Relaxed structures: SnGe2SiO8

Biaxial strain was applied to SnGe2SiO8 in the (100) plane. Positive strain is tensile. Indices refer to the conventional cell of the ordered crystal (Imm2). On the tetragonal axes of the simpler crystal in which Si and Sn aren't told apart, (100) is of the type {100}. The atoms and the rest of the lattice relaxed, so that the only stress is the imposed one.

SnGe2SiO8 (Imm2), -1.5% biaxial strain in the (100) plane, relaxed in PBEsol (GPAW):
{"group": "Imm2", "cell": {"a": 6.275, "b": 6.31, "c": 5.767}, "sites": [["Ge", "2a", 0, 0, 0], ["Ge", "2b", 0, 0.5, 0.7517], ["O", "4c", 0.1825, 0.5, 0.0127], ["O", "4c", 0.1868, 0.5, 0.4881], ["O", "4d", 0, 0.2032, 0.7651], ["O", "4d", 0, 0.2067, 0.2353], ["Si", "2b", 0, 0.5, 0.2467], ["Sn", "2a", 0, 0, 0.4992]]}

SnGe2SiO8 (Imm2), +1.5% biaxial strain in the (100) plane, relaxed in PBEsol (GPAW):
{"group": "Imm2", "cell": {"a": 6.229, "b": 6.466, "c": 5.942}, "sites": [["Ge", "2a", 0, 0, 0.9995], ["Ge", "2b", 0, 0.5, 0.7478], ["O", "4c", 0.2008, 0, 0.2344], ["O", "4c", 0.2054, 0, 0.7648], ["O", "4d", 0, 0.3155, 0.0114], ["O", "4d", 0, 0.3181, 0.488], ["Si", "2b", 0, 0.5, 0.255], ["Sn", "2a", 0, 0, 0.5006]]}

SnGe2SiO8 (Imm2), +3% biaxial strain in the (100) plane, relaxed in PBEsol (GPAW):
{"group": "Imm2", "cell": {"a": 6.192, "b": 6.562, "c": 6.03}, "sites": [["Ge", "2a", 0, 0, 0.9993], ["Ge", "2b", 0, 0.5, 0.7476], ["O", "4c", 0.1997, 0, 0.2341], ["O", "4c", 0.2049, 0, 0.7648], ["O", "4d", 0, 0.3167, 0.0112], ["O", "4d", 0, 0.3184, 0.4882], ["Si", "2b", 0, 0.5, 0.256], ["Sn", "2a", 0, 0, 0.5005]]}

SnGe2SiO8 (Imm2), +3% biaxial strain in the (100) plane, other dimensions held, relaxed in PBEsol (GPAW):
{"group": "Imm2", "cell": {"a": 6.269, "b": 6.562, "c": 6.03}, "sites": [["Ge", "2a", 0, 0, 0.9996], ["Ge", "2b", 0, 0.5, 0.7475], ["O", "4c", 0.1998, 0, 0.2343], ["O", "4c", 0.2043, 0, 0.7648], ["O", "4d", 0, 0.3171, 0.0115], ["O", "4d", 0, 0.3189, 0.4878], ["Si", "2b", 0, 0.5, 0.2556], ["Sn", "2a", 0, 0, 0.5004]]}
